Relaxed structures: Ba2GaBi5

In Ba2GaBi5, one Ga atom in 4 was replaced by Al or In. All runs used one cell of 32 atoms, in which the atoms and the lattice relaxed.

Ba2GaBi5 (I4mm), relaxed in PBEsol (our DFT code):
{"group": "I4mm", "cell": {"a": 6.966, "c": 10.54}, "sites": [["Ba", "4b", 0, 0.5, 0.0009], ["Bi", "2a", 0, 0, 0.4916], ["Bi", "8c", 0.2486, 0.2486, 0.7509], ["Ga", "2a", 0, 0, 0.9313]]}

Ba2GaBi5 (I4mm), relaxed in SG4 (VASP):
{"group": "I4mm", "cell": {"a": 6.956, "c": 10.444}, "sites": [["Ba", "4b", 0, 0.5, 0.0001], ["Bi", "2a", 0, 0, 0.4935], ["Bi", "8c", 0.2493, 0.2493, 0.7501], ["Ga", "2a", 0, 0, 0.9342]]}

Ba2GaBi5 (I4mm), relaxed in r2SCAN (our DFT code):
{"group": "I4mm", "cell": {"a": 7.094, "c": 10.98}, "sites": [["Ba", "4b", 0, 0.5, 0.008], ["Bi", "2a", 0, 0, 0.4506], ["Bi", "8c", 0.238, 0.238, 0.7575], ["Ga", "2a", 0, 0, 0.9316]]}

Ba2GaBi5 (I4mm), relaxed in HSE06 (our DFT code):
{"group": "I4mm", "cell": {"a": 7.058, "c": 10.855}, "sites": [["Ba", "4b", 0, 0.5, 0.0059], ["Bi", "2a", 0, 0, 0.4607], ["Bi", "8c", 0.2397, 0.2397, 0.7554], ["Ga", "2a", 0, 0, 0.934]]}

Al substituting for Ga in Ba2GaBi5 (I4mm), 1 in 4, relaxed in PBEsol (our DFT code):
{"group": "I4mm", "cell": {"a": 9.877, "c": 21.06}, "sites": [["Al", "2a", 0, 0, 0.5466], ["Ba", "8c", 0.2479, 0.2479, 0], ["Ba", "8c", 0.2499, 0.2499, 0.7478], ["Bi", "2a", 0, 0, 0.257], ["Bi", "2a", 0, 0, 0.7642], ["Bi", "4b", 0, 0.5, 0.4986], ["Bi", "8d", 0, 0.2477, 0.1246], ["Bi", "8d", 0, 0.2507, 0.3752], ["Bi", "8d", 0, 0.2526, 0.8739], ["Bi", "8d", 0, 0.2558, 0.6225], ["Ga", "2a", 0, 0, 0.035], ["Ga", "4b", 0, 0.5, 0.2837]]}

Al substituting for Ga in Ba2GaBi5 (I4mm), 1 in 4, relaxed in SG4 (VASP):
{"group": "I4mm", "cell": {"a": 9.856, "c": 20.86}, "sites": [["Al", "2a", 0, 0, 0.5446], ["Ba", "8c", 0.2485, 0.2485, 0.0001], ["Ba", "8c", 0.2499, 0.2499, 0.2486], ["Bi", "2a", 0, 0, 0.2553], ["Bi", "2a", 0, 0, 0.7615], ["Bi", "4b", 0, 0.5, 0.4996], ["Bi", "8d", 0, 0.2475, 0.1247], ["Bi", "8d", 0, 0.251, 0.3754], ["Bi", "8d", 0, 0.2522, 0.8741], ["Bi", "8d", 0, 0.2554, 0.6235], ["Ga", "2a", 0, 0, 0.0325], ["Ga", "4b", 0, 0.5, 0.2821]]}

Al substituting for Ga in Ba2GaBi5 (I4mm), 1 in 4, relaxed in HSE06 (our DFT code):
{"group": "I4mm", "cell": {"a": 9.927, "c": 22.051}, "sites": [["Al", "2a", 0, 0, 0.5552], ["Ba", "8c", 0.2467, 0.2467, 0.0006], ["Ba", "8c", 0.2491, 0.2491, 0.7451], ["Bi", "2a", 0, 0, 0.2739], ["Bi", "2a", 0, 0, 0.7759], ["Bi", "4b", 0, 0.5, 0.4863], ["Bi", "8d", 0, 0.2493, 0.1237], ["Bi", "8d", 0, 0.2519, 0.3749], ["Bi", "8d", 0, 0.253, 0.8737], ["Bi", "8d", 0, 0.2599, 0.6196], ["Ga", "2a", 0, 0, 0.0419], ["Ga", "4b", 0, 0.5, 0.2871]]}

In substituting for Ga in Ba2GaBi5 (I4mm), 1 in 4, relaxed in PBEsol (our DFT code):
{"group": "I4mm", "cell": {"a": 9.904, "c": 21.132}, "sites": [["Ba", "8c", 0.236, 0.236, 0.0012], ["Ba", "8c", 0.2485, 0.2485, 0.2514], ["Bi", "2a", 0, 0, 0.213], ["Bi", "2a", 0, 0, 0.7646], ["Bi", "4b", 0, 0.5, 0.0001], ["Bi", "8d", 0, 0.243, 0.6223], ["Bi", "8d", 0, 0.251, 0.3803], ["Bi", "8d", 0, 0.2541, 0.8732], ["Bi", "8d", 0, 0.281, 0.1287], ["Ga", "2a", 0, 0, 0.0656], ["Ga", "4b", 0, 0.5, 0.2827], ["In", "2a", 0, 0, 0.5063]]}

In substituting for Ga in Ba2GaBi5 (I4mm), 1 in 4, relaxed in SG4 (VASP):
{"group": "I4mm", "cell": {"a": 9.884, "c": 20.952}, "sites": [["Ba", "8c", 0.2362, 0.2362, 0.0015], ["Ba", "8c", 0.2487, 0.2487, 0.2516], ["Bi", "2a", 0, 0, 0.2161], ["Bi", "2a", 0, 0, 0.7617], ["Bi", "4b", 0, 0.5, 0], ["Bi", "8d", 0, 0.2427, 0.6228], ["Bi", "8d", 0, 0.2505, 0.3801], ["Bi", "8d", 0, 0.2532, 0.8732], ["Bi", "8d", 0, 0.2805, 0.1294], ["Ga", "2a", 0, 0, 0.0656], ["Ga", "4b", 0, 0.5, 0.2807], ["In", "2a", 0, 0, 0.5044]]}

In substituting for Ga in Ba2GaBi5 (I4mm), 1 in 4, relaxed in r2SCAN (our DFT code):
{"group": "I4mm", "cell": {"a": 10.047, "c": 22.062}, "sites": [["Ba", "8c", 0.2353, 0.2353, 0.9999], ["Ba", "8c", 0.2489, 0.2489, 0.2499], ["Bi", "2a", 0, 0, 0.2041], ["Bi", "2a", 0, 0, 0.7843], ["Bi", "4b", 0, 0.5, 0.0013], ["Bi", "8d", 0, 0.2494, 0.6192], ["Bi", "8d", 0, 0.2603, 0.3798], ["Bi", "8d", 0, 0.2625, 0.873], ["Bi", "8d", 0, 0.2784, 0.1267], ["Ga", "2a", 0, 0, 0.0654], ["Ga", "4b", 0, 0.5, 0.2869], ["In", "2a", 0, 0, 0.5199]]}

In substituting for Ga in Ba2GaBi5 (I4mm), 1 in 4, relaxed in HSE06 (our DFT code):
{"group": "I4mm", "cell": {"a": 10.012, "c": 21.906}, "sites": [["Ba", "8c", 0.2325, 0.2325, 0.0011], ["Ba", "8c", 0.2488, 0.2488, 0.2503], ["Bi", "2a", 0, 0, 0.2035], ["Bi", "2a", 0, 0, 0.7827], ["Bi", "4b", 0, 0.5, 0.4972], ["Bi", "8d", 0, 0.2499, 0.6186], ["Bi", "8d", 0, 0.2591, 0.873], ["Bi", "8d", 0, 0.2612, 0.382], ["Bi", "8d", 0, 0.2819, 0.1282], ["Ga", "2a", 0, 0, 0.0669], ["Ga", "4b", 0, 0.5, 0.2854], ["In", "2a", 0, 0, 0.5133]]}
